Relaxed structures: CsPbBr3

In CsPbBr3, a fraction x of the Br atoms was replaced by Cl. Every composition used one cell of 10 atoms with 6 of these sites, and the atoms and the lattice relaxed.

Cs2Pb2Br5Cl (I4/mmm), unstable to distortion according to a learned potential, relaxed in r2SCAN (VASP):
{"group": "I4/mmm", "cell": {"a": 8.4, "c": 11.591}, "sites": [["Br", "2b", 0, 0, 0.5], ["Br", "8f", 0.25, 0.25, 0.25], ["Cl", "2a", 0, 0, 0], ["Cs", "4c", 0, 0.5, 0], ["Pb", "4e", 0, 0, 0.2444]]}

Cs2Pb2Br3Cl3 (Fmmm), unstable to distortion according to a learned potential, relaxed in r2SCAN (VASP):
{"group": "Fmmm", "cell": {"a": 11.319, "b": 11.615, "c": 11.892}, "sites": [["Br", "4b", 0, 0, 0.5], ["Br", "8c", 0, 0.25, 0.25], ["Cl", "4a", 0, 0, 0], ["Cl", "8e", 0.25, 0.25, 0], ["Cs", "8d", 0.25, 0, 0.25], ["Pb", "8h", 0, 0.2444, 0]]}

Cs2Pb2BrCl5 (I4/mmm), unstable to distortion according to a learned potential, relaxed in r2SCAN (VASP):
{"group": "I4/mmm", "cell": {"a": 8.014, "c": 11.616}, "sites": [["Br", "2a", 0, 0, 0], ["Cl", "2b", 0, 0, 0.5], ["Cl", "8f", 0.25, 0.25, 0.25], ["Cs", "4c", 0, 0.5, 0], ["Pb", "4e", 0, 0, 0.2555]]}
